IrCuCd4Al2 (R3m)

This crystal was built from IrAgCd4In2 (R3m; itself made from Li2PtIn by substitution) by replacing In by Al, then replacing Ag by Cu.

The geometry is from PBEsol (VASP, 500 eV cutoff) under symmetry constraints. Values from the machine-learned potential SevenNet-l3i5 follow a separate relaxation.

Computing times, on virtual CPUs of a shared server
Method | k-points | One run
PBEsol (VASP) | 9×9×9 | 3.7 min on 2 CPUs
SevenNet-l3i5 | n/a | under 1 s on 1 CPU
One run is the wall time to compute the 8-atom cell from scratch, at fixed geometry with those k-points, plus any analysis of its bands, orbitals and charges, which differs between methods.

A machine-learned potential finds that this structure, once disturbed, distorts and gains at least 108 meV per atom. The density of states is a broadened average over interpolated bands, and can be 20% or more from the value at the Fermi level itself. The k-mesh alone can make changes of about 3% in the density of states, so its trend here is hardly resolved.

The crystal is trigonal (R3m). Its primitive cell in JSON:
{"lattice_angstrom": [[2.1912, 3.7953, 0.0], [-2.1912, 3.7953, 0.0], [0.0, -2.5302, 9.1758]], "species": ["Cu", "Cd", "Cd", "Cd", "Cd", "Al", "Al", "Ir"], "fractional": [[0.0285, 0.0285, 0.0856], [0.2347, 0.2347, 0.7042], [0.6162, 0.6162, 0.8485], [0.7136, 0.7136, 0.1408], [0.1272, 0.1272, 0.3817], [0.8489, 0.8489, 0.5468], [0.4184, 0.4184, 0.2553], [0.5124, 0.5124, 0.5372]]}

Formation energy (eV/atom): PBEsol gives 0.030, SevenNet-l3i5 gives −0.039
Volume per atom (Å³): PBEsol gives 19.08, SevenNet-l3i5 gives 19.65
Density of states at E_F (states/eV per atom): PBEsol gives 0.38

It has no band gap in PBEsol.

At 0 K, SevenNet-l3i5 finds it unstable, with imaginary vibration at the zone centre (down to 27i cm⁻¹). In PBEsol it is unstable against its elements.